Relaxed structures: ZrTaSnS6

Biaxial strain was applied to ZrTaSnS6 in the (001) plane. Positive strain is tensile. Indices refer to the conventional cell of the ordered crystal (Cm). The atoms and the rest of the lattice relaxed, so that the only stress is the imposed one.

ZrTaSnS6 (Cm), relaxed in r2SCAN+D3(BJ) (VASP):
{"group": "Cm", "cell": {"a": 13.277, "b": 3.558, "c": 8.619, "beta": 104.17}, "sites": [["S", "2a", 0.0245, 0.5, 0.7954], ["S", "2a", 0.1335, 0, 0.5203], ["S", "2a", 0.1981, 0, 0.1546], ["S", "2a", 0.3024, 0.5, 0.8602], ["S", "2a", 0.3569, 0.5, 0.4622], ["S", "2a", 0.4839, 0, 0.2044], ["Sn", "2a", 0.0012, 0, 0.9964], ["Ta", "2a", 0.1713, 0.5, 0.3424], ["Zr", "2a", 0.3281, 0, 0.6642]]}

ZrTaSnS6 (Cm), relaxed in rev-vdW-DF2 (VASP):
{"group": "Cm", "cell": {"a": 13.2, "b": 3.555, "c": 8.596, "beta": 103.43}, "sites": [["S", "2a", 0.0243, 0.5, 0.7895], ["S", "2a", 0.132, 0, 0.5216], ["S", "2a", 0.2011, 0, 0.1544], ["S", "2a", 0.2986, 0.5, 0.86], ["S", "2a", 0.3592, 0.5, 0.4615], ["S", "2a", 0.484, 0, 0.2097], ["Sn", "2a", 0.0005, 0, 0.996], ["Ta", "2a", 0.1732, 0.5, 0.3431], ["Zr", "2a", 0.3272, 0, 0.6642]]}

ZrTaSnS6 (Cm), -1% biaxial strain in the (001) plane, relaxed in r2SCAN+D3(BJ) (VASP):
{"group": "Cm", "cell": {"a": 13.144, "b": 3.522, "c": 8.672, "beta": 104.01}, "sites": [["S", "2a", 0.0258, 0.5, 0.7966], ["S", "2a", 0.1319, 0, 0.5189], ["S", "2a", 0.1998, 0, 0.1552], ["S", "2a", 0.3007, 0.5, 0.8596], ["S", "2a", 0.3586, 0.5, 0.4633], ["S", "2a", 0.4825, 0, 0.2034], ["Sn", "2a", 0.0009, 0, 0.9966], ["Ta", "2a", 0.1719, 0.5, 0.3421], ["Zr", "2a", 0.3279, 0, 0.6644]]}

ZrTaSnS6 (Cm), -1% biaxial strain in the (001) plane, relaxed in rev-vdW-DF2 (VASP):
{"group": "Cm", "cell": {"a": 13.067, "b": 3.52, "c": 8.649, "beta": 103.27}, "sites": [["S", "2a", 0.0256, 0.5, 0.7908], ["S", "2a", 0.1305, 0, 0.5203], ["S", "2a", 0.2028, 0, 0.1549], ["S", "2a", 0.2969, 0.5, 0.8596], ["S", "2a", 0.361, 0.5, 0.4626], ["S", "2a", 0.4826, 0, 0.2087], ["Sn", "2a", 0.0002, 0, 0.9961], ["Ta", "2a", 0.1736, 0.5, 0.3427], ["Zr", "2a", 0.3269, 0, 0.6643]]}

ZrTaSnS6 (Cm), -0.5% biaxial strain in the (001) plane, relaxed in r2SCAN+D3(BJ) (VASP):
{"group": "Cm", "cell": {"a": 13.21, "b": 3.54, "c": 8.646, "beta": 104.09}, "sites": [["S", "2a", 0.0252, 0.5, 0.796], ["S", "2a", 0.1327, 0, 0.5195], ["S", "2a", 0.199, 0, 0.1549], ["S", "2a", 0.3016, 0.5, 0.8599], ["S", "2a", 0.3577, 0.5, 0.4628], ["S", "2a", 0.4832, 0, 0.2038], ["Sn", "2a", 0.0011, 0, 0.9965], ["Ta", "2a", 0.1716, 0.5, 0.3423], ["Zr", "2a", 0.328, 0, 0.6643]]}

ZrTaSnS6 (Cm), -0.5% biaxial strain in the (001) plane, relaxed in rev-vdW-DF2 (VASP):
{"group": "Cm", "cell": {"a": 13.133, "b": 3.538, "c": 8.623, "beta": 103.35}, "sites": [["S", "2a", 0.0249, 0.5, 0.7902], ["S", "2a", 0.1313, 0, 0.5209], ["S", "2a", 0.2019, 0, 0.1547], ["S", "2a", 0.2977, 0.5, 0.8598], ["S", "2a", 0.3601, 0.5, 0.4621], ["S", "2a", 0.4833, 0, 0.2092], ["Sn", "2a", 0.0003, 0, 0.9961], ["Ta", "2a", 0.1734, 0.5, 0.3429], ["Zr", "2a", 0.327, 0, 0.6643]]}

ZrTaSnS6 (Cm), +0.5% biaxial strain in the (001) plane, relaxed in r2SCAN+D3(BJ) (VASP):
{"group": "Cm", "cell": {"a": 13.342, "b": 3.575, "c": 8.59, "beta": 104.23}, "sites": [["S", "2a", 0.0239, 0.5, 0.7946], ["S", "2a", 0.1342, 0, 0.521], ["S", "2a", 0.1972, 0, 0.1542], ["S", "2a", 0.3033, 0.5, 0.8606], ["S", "2a", 0.356, 0.5, 0.4615], ["S", "2a", 0.4847, 0, 0.205], ["Sn", "2a", 0.0013, 0, 0.9963], ["Ta", "2a", 0.1711, 0.5, 0.3426], ["Zr", "2a", 0.3283, 0, 0.6642]]}

ZrTaSnS6 (Cm), +0.5% biaxial strain in the (001) plane, relaxed in rev-vdW-DF2 (VASP):
{"group": "Cm", "cell": {"a": 13.265, "b": 3.573, "c": 8.569, "beta": 103.51}, "sites": [["S", "2a", 0.0237, 0.5, 0.7889], ["S", "2a", 0.1328, 0, 0.5223], ["S", "2a", 0.2002, 0, 0.1542], ["S", "2a", 0.2994, 0.5, 0.8603], ["S", "2a", 0.3584, 0.5, 0.4609], ["S", "2a", 0.4847, 0, 0.2102], ["Sn", "2a", 0.0006, 0, 0.9959], ["Ta", "2a", 0.1729, 0.5, 0.3432], ["Zr", "2a", 0.3273, 0, 0.6642]]}

ZrTaSnS6 (Cm), +1% biaxial strain in the (001) plane, relaxed in r2SCAN+D3(BJ) (VASP):
{"group": "Cm", "cell": {"a": 13.408, "b": 3.593, "c": 8.56, "beta": 104.28}, "sites": [["S", "2a", 0.0232, 0.5, 0.7939], ["S", "2a", 0.135, 0, 0.5219], ["S", "2a", 0.1963, 0, 0.1538], ["S", "2a", 0.3042, 0.5, 0.861], ["S", "2a", 0.3551, 0.5, 0.4608], ["S", "2a", 0.4854, 0, 0.2056], ["Sn", "2a", 0.0015, 0, 0.9962], ["Ta", "2a", 0.1708, 0.5, 0.3428], ["Zr", "2a", 0.3284, 0, 0.6641]]}

ZrTaSnS6 (Cm), +1% biaxial strain in the (001) plane, relaxed in rev-vdW-DF2 (VASP):
{"group": "Cm", "cell": {"a": 13.33, "b": 3.591, "c": 8.541, "beta": 103.58}, "sites": [["S", "2a", 0.023, 0.5, 0.7881], ["S", "2a", 0.1336, 0, 0.5231], ["S", "2a", 0.1993, 0, 0.1539], ["S", "2a", 0.3003, 0.5, 0.8606], ["S", "2a", 0.3575, 0.5, 0.4602], ["S", "2a", 0.4854, 0, 0.2108], ["Sn", "2a", 0.0008, 0, 0.9958], ["Ta", "2a", 0.1726, 0.5, 0.3434], ["Zr", "2a", 0.3274, 0, 0.6641]]}

ZrTaSnS6 (Cm), +1% biaxial strain in the (001) plane, other dimensions held, relaxed in r2SCAN+D3(BJ) (VASP):
{"group": "Cm", "cell": {"a": 13.409, "b": 3.593, "c": 8.624, "beta": 104.3}, "sites": [["S", "2a", 0.0231, 0.5, 0.7951], ["S", "2a", 0.135, 0, 0.5205], ["S", "2a", 0.1967, 0, 0.1552], ["S", "2a", 0.304, 0.5, 0.8596], ["S", "2a", 0.3551, 0.5, 0.4621], ["S", "2a", 0.4855, 0, 0.2047], ["Sn", "2a", 0.0015, 0, 0.9962], ["Ta", "2a", 0.1708, 0.5, 0.3425], ["Zr", "2a", 0.3283, 0, 0.6642]]}

ZrTaSnS6 (Cm), +1% biaxial strain in the (001) plane, other dimensions held, relaxed in rev-vdW-DF2 (VASP):
{"group": "Cm", "cell": {"a": 13.331, "b": 3.591, "c": 8.601, "beta": 103.56}, "sites": [["S", "2a", 0.0229, 0.5, 0.7891], ["S", "2a", 0.1335, 0, 0.5218], ["S", "2a", 0.1997, 0, 0.1553], ["S", "2a", 0.3001, 0.5, 0.8593], ["S", "2a", 0.3574, 0.5, 0.4615], ["S", "2a", 0.4856, 0, 0.21], ["Sn", "2a", 0.0009, 0, 0.9957], ["Ta", "2a", 0.1726, 0.5, 0.3431], ["Zr", "2a", 0.3273, 0, 0.6643]]}
